Computed properties of BaCdO2 (P4/mmm)

BaCdO2 was derived from BaO (Fm-3m) by replacing 50% of the Ba by Ca in an ordered pattern, then replacing Ca by Cd.

Method
r2SCAN: meta-GGA DFT (our DFT code), gave the structure
PBEsol: plane-wave DFT (our DFT code), relaxed for itself
MACE-MPA-0: machine-learned potential, relaxed for itself
HSE06: hybrid DFT (our DFT code), relaxed for itself

Computing times, on virtual CPUs of a shared AMD EPYC server
Method | k-points | One run
r2SCAN (our DFT code) | 10×10×7 | 30 s on 1 CPU
r2SCAN (VASP) | 10×10×7 | not given
PBEsol (our DFT code) | 10×10×7 | 26 s on 1 CPU
OFR2 (VASP) | 10×10×7 | not given
r2SCAN+rVV10 (our DFT code) | 10×10×7 | 44 s on 1 CPU
HSE06 (our DFT code) | 10×10×7 | 43 s on 4 CPUs
HISS (our DFT code) | 10×10×7 | 38 s on 4 CPUs
MACE-MPA-0 | n/a | under 1 s on 1 CPU
One run is the wall time to compute the 4-atom cell from scratch, at fixed geometry with those k-points, plus any analysis of its bands, orbitals and charges, which differs between methods.

A machine-learned potential finds that this structure, once disturbed, distorts and gains at least 149 meV per atom. The Fermi velocity is from interpolated bands, which at times puts it 10 to 20% too low. HSE06 tends to make a metal's bands too wide and its moments too large, so a GGA is often nearer to measurement. The density of states is a broadened average over interpolated bands, and can be 20% or more from the value at the Fermi level itself.

Properties
Property | r2SCAN | PBEsol | MACE-MPA-0 | HSE06
Formation energy (eV/atom) | −1.784 | −1.647 | −1.701 | −1.590
Volume per atom (Å³) | 17.45 | 17.06 | 18.00 | 17.36
Bulk modulus (GPa) | 93 | 93 | 76 | 93
Density of states at E_F (states/eV per atom) | 0.16 | 0.20 | n/a | n/a
Shear modulus (GPa) | 42 | 40 | 35 | 45
Debye temperature from elasticity (K) | 320 | 311 | 293 | 332
Highest phonon at Γ (cm⁻¹) | n/a | 385 | 358 | 398
Mean Fermi velocity (10⁵ m/s) | 2.5 | 2.8 | n/a | n/a

It has no band gap in r2SCAN, and the states at the Fermi level are mainly O p.

Stability
At 0 K, PBEsol finds it unstable, with imaginary vibration at the zone centre (down to 189i cm⁻¹).

Structure
The crystal is tetragonal (P4/mmm). Its primitive cell in POSCAR format:
BaCdO2
1.0
0 -2.605 -2.605
0 -2.605 2.605
-5.1444 0 0
O Cd Ba
2 1 1
Direct
0 0 0.5
0.5 0.5 0
0 0 0
0.5 0.5 0.5